Mg3HgO4 (P4/nmm)

Mg3HgO4 was built from Mg3ZnO4 (P4/nmm; itself made from MgO by substitution) by replacing Zn by Hg.

How was it computed?
We optimised the atoms and lattice with plane-wave r2SCAN in VASP, keeping the symmetry. For comparison we relaxed it with PBEsol (VASP) and the machine-learned potential SevenNet-0.

Computing times, on virtual CPUs of a shared Intel Xeon server
Method | k-points | One run
r2SCAN (VASP) | 11×11×2 | 3.4 min on 12 CPUs
PBEsol (VASP) | 11×11×2 | 2.7 min on 2 CPUs
HSE06 (VASP) | 10×10×2 | 69 min on 16 CPUs
SevenNet-0 | n/a | under 1 s on 1 CPU
One run is the wall time to compute the 16-atom cell from scratch, at fixed geometry with those k-points, plus any analysis of its bands, orbitals and charges, which differs between methods. HSE06 (VASP) takes its exact exchange from every second k-point along each axis.

A machine-learned potential finds that this structure, once disturbed, distorts and gains at least 57 meV per atom. The density of states is a broadened average over interpolated bands, and can be 20% or more from the value at the Fermi level itself.

Where are the atoms?
The crystal is tetragonal (P4/nmm). Its primitive cell in fractional coordinates:
a, b, c = 3.133, 3.133, 18.036 Å; α, β, γ = 90°, 90°, 90°
O 0.5 0 0.9447
O 0 0.5 0.0553
O 0.5 0 0.1936
O 0 0.5 0.3315
O 0.5 0 0.4432
O 0 0.5 0.5568
O 0.5 0 0.6685
O 0 0.5 0.8064
Mg 0 0.5 0.9416
Mg 0.5 0 0.0584
Mg 0.5 0 0.3291
Mg 0 0.5 0.444
Mg 0.5 0 0.556
Mg 0 0.5 0.6709
Hg 0.5 0 0.8067
Hg 0 0.5 0.1933

What does the calculation predict?
Property | r2SCAN | PBEsol | SevenNet-0
Formation energy (eV/atom) | −2.161 | −2.027 | −1.960
Volume per atom (Å³) | 11.07 | 11.05 | 11.37
Bulk modulus (GPa) | n/a | 143 | 138
Density of states within 0.4 eV of E_F (states/eV per atom) | 0.04 | 0.04 | n/a
Shear modulus (GPa) | n/a | 60 | 46
Debye temperature from elasticity (K) | n/a | 461 | 408

It has no band gap in r2SCAN.

What is known of its stability?
At 0 K, PBEsol finds it unstable, with imaginary vibration at the zone centre (down to 107i cm⁻¹).